Relaxed structures: SnS

A uniaxial stress strained SnS along [001]. Positive strain is tensile. The atoms and the rest of the lattice relaxed, so that the only stress is the imposed one.

SnS (Pnma), -2% uniaxial strain along [001], relaxed in PBEsol (VASP):
{"group": "Pnma", "cell": {"a": 11.169, "b": 4.018, "c": 4.142}, "sites": [["S", "4c", 0.1471, 0.75, 0.5225], ["Sn", "4c", 0.1199, 0.25, 0.0957]]}

SnS (Pnma), -1% uniaxial strain along [001], relaxed in PBEsol (VASP):
{"group": "Pnma", "cell": {"a": 11.141, "b": 4.002, "c": 4.184}, "sites": [["S", "4c", 0.1469, 0.75, 0.524], ["Sn", "4c", 0.1194, 0.25, 0.1027]]}

SnS (Pnma), +1% uniaxial strain along [001], relaxed in PBEsol (VASP):
{"group": "Pnma", "cell": {"a": 11.089, "b": 3.972, "c": 4.269}, "sites": [["S", "4c", 0.1466, 0.75, 0.5254], ["Sn", "4c", 0.1185, 0.25, 0.1138]]}

SnS (Pnma), +2% uniaxial strain along [001], relaxed in PBEsol (VASP):
{"group": "Pnma", "cell": {"a": 11.062, "b": 3.958, "c": 4.311}, "sites": [["S", "4c", 0.1464, 0.75, 0.5262], ["Sn", "4c", 0.1179, 0.25, 0.1194]]}

SnS (Pnma), +2% uniaxial strain along [001], other dimensions held, relaxed in PBEsol (VASP):
{"group": "Pnma", "cell": {"a": 11.116, "b": 3.987, "c": 4.311}, "sites": [["S", "4c", 0.1469, 0.75, 0.5245], ["Sn", "4c", 0.1187, 0.25, 0.1188]]}
